Relaxed structures: Mo4Mn5CrFe2

In Mo4Mn5CrFe2, every Fe atom was replaced by Co or Ni. Each began in the structure of Mo4Mn5CrFe2, and the atoms and the lattice relaxed within its symmetry.

Mo4Mn5CrFe2 (C2/m), relaxed in SOGGA (VASP):
{"group": "C2/m", "cell": {"a": 7.981, "b": 4.629, "c": 8.185, "beta": 109.32}, "sites": [["Cr", "2d", 0, 0.5, 0.5], ["Fe", "4i", 0.2489, 0, 0.2494], ["Mn", "2a", 0, 0, 0], ["Mn", "4e", 0.25, 0.25, 0], ["Mn", "4f", 0.25, 0.25, 0.5], ["Mo", "4i", 0.0618, 0, 0.6886], ["Mo", "4i", 0.0623, 0.5, 0.185]]}

Mo4Mn5CrFe2 (C2/m), relaxed in LDA (VASP):
{"group": "C2/m", "cell": {"a": 7.924, "b": 4.601, "c": 8.152, "beta": 109.27}, "sites": [["Cr", "2d", 0, 0.5, 0.5], ["Fe", "4i", 0.249, 0, 0.2494], ["Mn", "2a", 0, 0, 0], ["Mn", "4e", 0.25, 0.25, 0], ["Mn", "4f", 0.25, 0.25, 0.5], ["Mo", "4i", 0.0617, 0, 0.6885], ["Mo", "4i", 0.0624, 0.5, 0.1847]]}

Mo4Mn5CrFe2 (C2/m), relaxed in HSE06 (our DFT code):
{"group": "C2/m", "cell": {"a": 7.892, "b": 4.605, "c": 8.348, "beta": 109.81}, "sites": [["Cr", "2d", 0, 0.5, 0.5], ["Fe", "4i", 0.2498, 0.5, 0.7507], ["Mn", "2a", 0, 0, 0], ["Mn", "4e", 0.25, 0.25, 0], ["Mn", "4f", 0.25, 0.25, 0.5], ["Mo", "4i", 0.0542, 0, 0.683], ["Mo", "4i", 0.0559, 0.5, 0.1794]]}

Mo4Mn5CrCo2 (C2/m), relaxed in PBEsol (our DFT code):
{"group": "C2/m", "cell": {"a": 7.954, "b": 4.609, "c": 8.27, "beta": 109.0}, "sites": [["Co", "4i", 0.2485, 0.5, 0.7491], ["Cr", "2a", 0, 0, 0], ["Mn", "2d", 0, 0.5, 0.5], ["Mn", "4e", 0.25, 0.25, 0], ["Mn", "4f", 0.25, 0.25, 0.5], ["Mo", "4i", 0.0614, 0.5, 0.1884], ["Mo", "4i", 0.0635, 0, 0.6851]]}

Mo4Mn5CrNi2 (C2/m), relaxed in PBEsol (our DFT code):
{"group": "C2/m", "cell": {"a": 7.96, "b": 4.607, "c": 8.292, "beta": 108.75}, "sites": [["Cr", "2a", 0, 0, 0], ["Mn", "2d", 0, 0.5, 0.5], ["Mn", "4e", 0.25, 0.25, 0], ["Mn", "4f", 0.25, 0.25, 0.5], ["Mo", "4i", 0.0616, 0.5, 0.1884], ["Mo", "4i", 0.0636, 0, 0.6861], ["Ni", "4i", 0.2484, 0.5, 0.749]]}

Mo4Mn5CrNi2 (C2/m), relaxed in SOGGA (VASP):
{"group": "C2/m", "cell": {"a": 7.946, "b": 4.6, "c": 8.268, "beta": 108.78}, "sites": [["Cr", "2a", 0, 0, 0], ["Mn", "2d", 0, 0.5, 0.5], ["Mn", "4e", 0.25, 0.25, 0], ["Mn", "4f", 0.25, 0.25, 0.5], ["Mo", "4i", 0.0617, 0.5, 0.1885], ["Mo", "4i", 0.0636, 0, 0.6862], ["Ni", "4i", 0.2484, 0.5, 0.749]]}

Mo4Mn5CrNi2 (C2/m), relaxed in LDA (VASP):
{"group": "C2/m", "cell": {"a": 7.887, "b": 4.57, "c": 8.241, "beta": 108.69}, "sites": [["Cr", "2d", 0, 0.5, 0.5], ["Mn", "2a", 0, 0, 0], ["Mn", "4e", 0.25, 0.25, 0], ["Mn", "4f", 0.25, 0.25, 0.5], ["Mo", "4i", 0.0615, 0, 0.6884], ["Mo", "4i", 0.0637, 0.5, 0.1861], ["Ni", "4i", 0.2484, 0, 0.2489]]}

Mo4Mn5CrNi2 (C2/m), relaxed in HSE06 (our DFT code):
{"group": "C2/m", "cell": {"a": 7.885, "b": 4.556, "c": 8.417, "beta": 108.38}, "sites": [["Cr", "2a", 0, 0, 0], ["Mn", "2d", 0, 0.5, 0.5], ["Mn", "4e", 0.25, 0.25, 0], ["Mn", "4f", 0.25, 0.25, 0.5], ["Mo", "4i", 0.057, 0.5, 0.1834], ["Mo", "4i", 0.0647, 0, 0.6828], ["Ni", "4i", 0.2494, 0, 0.251]]}
